Relaxed structures: Na4UO5

A uniaxial stress strained Na4UO5 along [001]. Positive strain is tensile. Indices refer to the conventional cell of the ordered crystal (I4/m). The atoms and the rest of the lattice relaxed, so that the only stress is the imposed one.

Na4UO5 (I4/m), relaxed in r2SCAN:
{"group": "I4/m", "cell": {"a": 7.488, "c": 4.633}, "sites": [["Na", "8h", 0.0957, 0.3047, 0.5], ["O", "2b", 0, 0, 0.5], ["O", "8h", 0.0795, 0.2581, 0], ["U", "2a", 0, 0, 0]]}

Na4UO5 (I4/m), +0.75% uniaxial strain along [001], relaxed in r2SCAN:
{"group": "I4/m", "cell": {"a": 7.467, "c": 4.667}, "sites": [["Na", "8h", 0.0944, 0.3042, 0.5], ["O", "2b", 0, 0, 0.5], ["O", "8h", 0.0797, 0.2586, 0], ["U", "2a", 0, 0, 0]]}

Na4UO5 (I4/m), +0.75% uniaxial strain along [001], relaxed in PBEsol:
{"group": "I4/m", "cell": {"a": 7.528, "c": 4.635}, "sites": [["Na", "8h", 0.0982, 0.3035, 0.5], ["O", "2b", 0, 0, 0.5], ["O", "8h", 0.078, 0.2566, 0], ["U", "2a", 0, 0, 0]]}

Na4UO5 (I4/m), +1.5% uniaxial strain along [001], relaxed in r2SCAN:
{"group": "I4/m", "cell": {"a": 7.449, "c": 4.702}, "sites": [["Na", "8h", 0.0934, 0.3038, 0.5], ["O", "2b", 0, 0, 0.5], ["O", "8h", 0.0799, 0.2589, 0], ["U", "2a", 0, 0, 0]]}

Na4UO5 (I4/m), +1.5% uniaxial strain along [001], relaxed in PBEsol:
{"group": "I4/m", "cell": {"a": 7.504, "c": 4.669}, "sites": [["Na", "8h", 0.0968, 0.3031, 0.5], ["O", "2b", 0, 0, 0.5], ["O", "8h", 0.0782, 0.2571, 0], ["U", "2a", 0, 0, 0]]}

Na4UO5 (I4/m), +2.25% uniaxial strain along [001], relaxed in r2SCAN:
{"group": "I4/m", "cell": {"a": 7.432, "c": 4.737}, "sites": [["Na", "8h", 0.0924, 0.3034, 0.5], ["O", "2b", 0, 0, 0.5], ["O", "8h", 0.08, 0.2593, 0], ["U", "2a", 0, 0, 0]]}

Na4UO5 (I4/m), +2.25% uniaxial strain along [001], relaxed in PBEsol:
{"group": "I4/m", "cell": {"a": 7.483, "c": 4.704}, "sites": [["Na", "8h", 0.0955, 0.3027, 0.5], ["O", "2b", 0, 0, 0.5], ["O", "8h", 0.0785, 0.2576, 0], ["U", "2a", 0, 0, 0]]}

Na4UO5 (I4/m), +2.25% uniaxial strain along [001], other dimensions held, relaxed in r2SCAN:
{"group": "I4/m", "cell": {"a": 7.488, "c": 4.737}, "sites": [["Na", "8h", 0.0946, 0.3027, 0.5], ["O", "2b", 0, 0, 0.5], ["O", "8h", 0.0788, 0.2578, 0], ["U", "2a", 0, 0, 0]]}

Na4UO5 (I4/m), +2.25% uniaxial strain along [001], other dimensions held, relaxed in PBEsol:
{"group": "I4/m", "cell": {"a": 7.553, "c": 4.704}, "sites": [["Na", "8h", 0.0986, 0.3017, 0.5], ["O", "2b", 0, 0, 0.5], ["O", "8h", 0.0769, 0.2557, 0], ["U", "2a", 0, 0, 0]]}
